Relaxed structures: SiPb

The crystal structure of SiPb was changed from I-4m2 to CsCl type or zinc blende. The composition was held, and the atoms and the lattice relaxed within each structure's symmetry.

SiPb (I-4m2), unstable to distortion according to a learned potential, relaxed in PBEsol (VASP):
{"group": "I-4m2", "cell": {"a": 5.503, "c": 3.095}, "sites": [["Pb", "2c", 0, 0.5, 0.25], ["Si", "2a", 0, 0, 0]]}

SiPb (I-4m2), unstable to distortion according to a learned potential, relaxed in PW91 (GPAW):
{"group": "I-4m2", "cell": {"a": 5.583, "c": 3.162}, "sites": [["Pb", "2c", 0, 0.5, 0.25], ["Si", "2a", 0, 0, 0]]}

SiPb (Pm-3m), unstable to distortion according to a learned potential, relaxed in PBEsol (VASP):
{"group": "Pm-3m", "cell": {"a": 3.574}, "sites": [["Pb", "1a", 0, 0, 0], ["Si", "1b", 0.5, 0.5, 0.5]]}

SiPb (Pm-3m), unstable to distortion according to a learned potential, relaxed in PW91 (GPAW):
{"group": "Pm-3m", "cell": {"a": 3.641}, "sites": [["Pb", "1a", 0, 0, 0], ["Si", "1b", 0.5, 0.5, 0.5]]}

SiPb (Pm-3m), unstable to distortion according to a learned potential, relaxed in SCAN (GPAW):
{"group": "Pm-3m", "cell": {"a": 3.594}, "sites": [["Pb", "1a", 0, 0, 0], ["Si", "1b", 0.5, 0.5, 0.5]]}

SiPb (F-43m), relaxed in PBEsol (VASP):
{"group": "F-43m", "cell": {"a": 6.189}, "sites": [["Pb", "4a", 0, 0, 0], ["Si", "4d", 0.25, 0.25, 0.75]]}

SiPb (F-43m), relaxed in PW91 (GPAW):
{"group": "F-43m", "cell": {"a": 6.27}, "sites": [["Pb", "4a", 0, 0, 0], ["Si", "4d", 0.25, 0.25, 0.75]]}

SiPb (F-43m), relaxed in SCAN (GPAW):
{"group": "F-43m", "cell": {"a": 6.164}, "sites": [["Pb", "4a", 0, 0, 0], ["Si", "4d", 0.25, 0.25, 0.75]]}
